Relaxed structures: Fe3Li3Se4

Biaxial strain was applied to Fe3Li3Se4 in the (001) plane. Positive strain is tensile. Indices refer to the conventional cell of the ordered crystal (Cm). The atoms and the rest of the lattice relaxed, so that the only stress is the imposed one.

Fe3Li3Se4 (Cm), spin-polarized, relaxed in PBEsol (VASP):
{"group": "Cm", "cell": {"a": 9.892, "b": 9.421, "c": 3.768, "beta": 92.58}, "sites": [["Fe", "2a", 0.1369, 0.5, 0.2215], ["Fe", "4b", 0.4949, 0.3715, 0.7332], ["Li", "2a", 0.3632, 0, 0.3116], ["Li", "4b", 0.253, 0.2473, 0.013], ["Se", "2a", 0.2025, 0, 0.7728], ["Se", "2a", 0.2848, 0.5, 0.7326], ["Se", "4b", 0.0084, 0.2874, 0.2346]]}

Fe3Li3Se4 (Cm), -1.5% biaxial strain in the (001) plane, spin-polarized, relaxed in PBEsol (VASP):
{"group": "Cm", "cell": {"a": 9.742, "b": 9.28, "c": 3.851, "beta": 92.29}, "sites": [["Fe", "2a", 0.3622, 0, 0.7755], ["Fe", "4b", 0.005, 0.1298, 0.2659], ["Li", "2a", 0.1384, 0.5, 0.6949], ["Li", "4b", 0.2465, 0.2526, 0.9868], ["Se", "2a", 0.2182, 0, 0.2676], ["Se", "2a", 0.2941, 0.5, 0.2295], ["Se", "4b", 0.492, 0.2155, 0.7636]]}

Fe3Li3Se4 (Cm), -3% biaxial strain in the (001) plane, spin-polarized, relaxed in PBEsol (VASP):
{"group": "Cm", "cell": {"a": 9.595, "b": 9.139, "c": 3.934, "beta": 92.25}, "sites": [["Fe", "2a", 0.3617, 0, 0.7748], ["Fe", "4b", 0.0051, 0.1308, 0.2666], ["Li", "2a", 0.1395, 0.5, 0.6956], ["Li", "4b", 0.2461, 0.2524, 0.986], ["Se", "2a", 0.2219, 0, 0.2684], ["Se", "2a", 0.2903, 0.5, 0.2295], ["Se", "4b", 0.4921, 0.2189, 0.7632]]}

Fe3Li3Se4 (Cm), -4.5% biaxial strain in the (001) plane, spin-polarized, relaxed in PBEsol (VASP) (doubtful):
{"group": "Cm", "cell": {"a": 9.447, "b": 8.998, "c": 4.022, "beta": 92.1}, "sites": [["Fe", "2a", 0.1389, 0.5, 0.2284], ["Fe", "4b", 0.495, 0.3684, 0.7335], ["Li", "2a", 0.3589, 0, 0.2994], ["Li", "4b", 0.2542, 0.2478, 0.014], ["Se", "2a", 0.2142, 0, 0.7682], ["Se", "2a", 0.274, 0.5, 0.7328], ["Se", "4b", 0.0078, 0.2773, 0.2381]]}

Fe3Li3Se4 (Cm), -4.5% biaxial strain in the (001) plane, other dimensions held, spin-polarized, relaxed in PBEsol (VASP):
{"group": "Cm", "cell": {"a": 9.447, "b": 8.998, "c": 3.768, "beta": 92.46}, "sites": [["Fe", "2a", 0.1361, 0.5, 0.2121], ["Fe", "4b", 0.4947, 0.3686, 0.7356], ["Li", "2a", 0.3626, 0, 0.3051], ["Li", "4b", 0.2541, 0.2485, 0.0215], ["Se", "2a", 0.2094, 0, 0.7696], ["Se", "2a", 0.2798, 0.5, 0.7221], ["Se", "4b", 0.0072, 0.2839, 0.2385]]}
